Relaxed structures: PtSi3As2

In PtSi3As2, one Si atom in 18 (site 1 of 6) was replaced by Ga or Ge. All runs used one cell of 36 atoms, in which the atoms and the lattice relaxed.

PtSi3As2 (P1), relaxed in HISS:
36
Lattice="6.6798 -5.3408 -0.0052 -4.4684 0.4117 -8.2523 8.1552 5.3511 0.0019" pbc="T T T"
Si -0.27 -1.672 -7.41
Si 4.675 -1.669 -7.412
Si 2.94 3.676 -7.407
Si -0.967 1.657 -6.705
Si 3.978 1.66 -6.706
Si 8.923 1.664 -6.707
Si 3.609 -4.752 -6.329
Si 1.874 0.592 -6.324
Si 6.819 0.596 -6.326
As 3.05 -1.402 -5.661
As 7.995 -1.399 -5.662
As 6.26 3.946 -5.658
Pt 0.494 1.729 -4.717
Pt 5.439 1.732 -4.718
Pt 10.384 1.735 -4.719
Si -0.488 -0.312 -4.114
Si 4.457 -0.308 -4.115
Si 9.402 -0.305 -4.116
As 5.611 -2.183 -3.351
As 3.877 3.161 -3.347
As 8.822 3.165 -3.348
Si 3.763 -3.536 -2.828
Si 2.029 1.809 -2.824
Si 6.974 1.812 -2.825
As 3.317 0.015 -2.055
As 8.262 0.018 -2.056
As 13.207 0.022 -2.057
Si 1.488 -1.295 -1.359
Si 6.433 -1.292 -1.36
Si 11.378 -1.288 -1.361
As 7.691 -3.135 -0.721
As 5.956 2.21 -0.717
As 10.901 2.213 -0.718
Pt -0.003 0.003 -0.017
Pt 4.942 0.006 -0.018
Pt 9.887 0.01 -0.019

Ga substituting for Si (site 1 of 6) in PtSi3As2 (P1), 1 in 18, relaxed in r2SCAN:
36
Lattice="6.805 -5.4259 0.0289 -4.5647 0.4549 -8.2634 8.2696 5.3886 0.0087" pbc="T T T"
Pt 0.483 0.439 -8.25
Pt 5.505 0.402 -8.232
Pt 10.457 0.471 -8.158
Si -0.302 -1.654 -7.405
Si 4.742 -1.696 -7.401
Si 2.982 3.738 -7.436
Si -1.002 1.708 -6.724
Si 4.017 1.698 -6.718
Si 8.984 1.738 -6.645
Si 3.694 -4.803 -6.311
Si 1.914 0.603 -6.318
Si 6.913 0.589 -6.297
As 6.302 4.006 -5.651
As 3.098 -1.409 -5.635
As 8.122 -1.425 -5.638
Pt 0.499 1.741 -4.727
Pt 5.499 1.73 -4.724
Pt 10.544 1.725 -4.711
Si -0.496 -0.312 -4.125
Si 4.53 -0.307 -4.085
Si 9.561 -0.323 -4.089
As 3.909 3.204 -3.356
As 8.904 3.168 -3.375
As 5.698 -2.216 -3.342
Si 7.062 1.802 -2.856
Si 3.829 -3.588 -2.815
Si 2.062 1.807 -2.835
As 3.379 0.025 -2.043
As 8.383 0.017 -2.034
As 13.411 0.005 -2.01
Ga 1.479 -1.334 -1.301
Si 6.545 -1.319 -1.336
Si 11.57 -1.34 -1.323
As 7.8 -3.191 -0.685
As 6.044 2.225 -0.724
As 11.081 2.168 -0.676

Ga substituting for Si (site 1 of 6) in PtSi3As2 (P1), 1 in 18, relaxed in PBEsol:
36
Lattice="6.7436 -5.4105 0.0149 -4.5174 0.4401 -8.2581 8.1911 5.3685 0.0133" pbc="T T T"
Pt 10.345 0.467 -8.184
Si -0.278 -1.655 -7.393
Si 4.715 -1.698 -7.396
Si 2.97 3.723 -7.424
Si -0.98 1.686 -6.714
Si 3.997 1.682 -6.719
Si 8.928 1.714 -6.645
Si 3.636 -4.789 -6.324
Si 1.888 0.598 -6.319
Si 6.844 0.583 -6.306
As 8.036 -1.444 -5.655
As 6.226 3.975 -5.657
As 3.058 -1.423 -5.646
Pt 0.498 1.734 -4.719
Pt 5.452 1.724 -4.723
Pt 10.448 1.719 -4.703
Si -0.488 -0.321 -4.136
Si 4.492 -0.315 -4.095
Si 9.474 -0.332 -4.105
As 5.664 -2.222 -3.354
As 8.843 3.147 -3.373
As 3.889 3.181 -3.359
Si 6.993 1.789 -2.858
Si 3.79 -3.585 -2.825
Si 2.039 1.791 -2.834
As 3.36 -0.001 -2.036
As 8.322 0 -2.029
As 13.308 -0.014 -2.01
Ga 1.446 -1.341 -1.284
Si 6.473 -1.32 -1.334
Si 11.453 -1.342 -1.326
As 7.733 -3.192 -0.688
As 5.991 2.205 -0.716
As 10.987 2.151 -0.667
Pt 4.988 -0.006 -0.001
Pt 9.962 -0.045 0.011

Ge substituting for Si (site 1 of 6) in PtSi3As2 (P1), 1 in 18, relaxed in r2SCAN:
36
Lattice="6.7524 -5.4094 0.0035 -4.5144 0.4336 -8.3205 8.2234 5.3943 -0.0016" pbc="T T T"
Pt 0.49 0.422 -8.319
Pt 5.479 0.409 -8.316
Pt 10.425 0.444 -8.283
Si -0.265 -1.677 -7.464
Si 4.724 -1.69 -7.471
Si 2.951 3.728 -7.462
Si -0.979 1.689 -6.767
Si 4.013 1.689 -6.768
Si 8.994 1.688 -6.742
Si 3.652 -4.797 -6.366
Si 1.9 0.602 -6.373
Si 6.882 0.591 -6.367
As 3.082 -1.414 -5.703
As 8.064 -1.423 -5.694
As 6.297 3.988 -5.712
Pt 0.5 1.727 -4.76
Pt 5.487 1.726 -4.764
Pt 10.484 1.722 -4.756
Si -0.497 -0.312 -4.153
Si 4.508 -0.315 -4.149
Si 9.491 -0.318 -4.14
As 5.67 -2.21 -3.376
As 3.901 3.197 -3.38
As 8.877 3.171 -3.42
Si 3.807 -3.586 -2.863
Si 2.04 1.823 -2.858
Si 7.022 1.814 -2.864
As 8.336 0.028 -2.069
As 13.326 0.013 -2.071
As 3.377 0.05 -2.08
Ge 1.495 -1.317 -1.358
Si 6.497 -1.305 -1.365
Si 11.482 -1.317 -1.366
As 7.758 -3.171 -0.725
As 6.005 2.235 -0.73
As 11.036 2.187 -0.723

Ge substituting for Si (site 1 of 6) in PtSi3As2 (P1), 1 in 18, relaxed in PBEsol:
36
Lattice="6.7088 -5.3867 -0.0053 -4.4828 0.4212 -8.2943 8.1745 5.3769 0.0009" pbc="T T T"
Pt 10.352 0.45 -8.277
Si -0.245 -1.669 -7.434
Si 4.712 -1.685 -7.445
Si 2.952 3.714 -7.43
Si -0.961 1.674 -6.742
Si 3.999 1.678 -6.747
Si 8.947 1.68 -6.721
Si 3.621 -4.776 -6.362
Si 1.883 0.601 -6.358
Si 6.833 0.592 -6.355
As 3.05 -1.421 -5.697
As 8.001 -1.427 -5.691
As 6.246 3.963 -5.703
Pt 0.501 1.727 -4.742
Pt 5.455 1.728 -4.749
Pt 10.424 1.724 -4.743
Si -0.494 -0.314 -4.153
Si 4.482 -0.317 -4.15
Si 9.434 -0.317 -4.144
As 5.649 -2.211 -3.377
As 3.891 3.175 -3.376
As 8.834 3.151 -3.419
Si 3.778 -3.575 -2.863
Si 2.021 1.814 -2.851
Si 6.971 1.805 -2.859
As 3.371 0.037 -2.065
As 8.3 0.016 -2.056
As 13.259 0.002 -2.059
Si 6.447 -1.301 -1.356
Si 11.4 -1.312 -1.36
Ge 1.476 -1.32 -1.347
As 7.713 -3.167 -0.715
As 5.974 2.219 -0.714
As 10.978 2.171 -0.709
Pt 4.964 0.004 -0.013
Pt 9.919 -0.009 -0.013
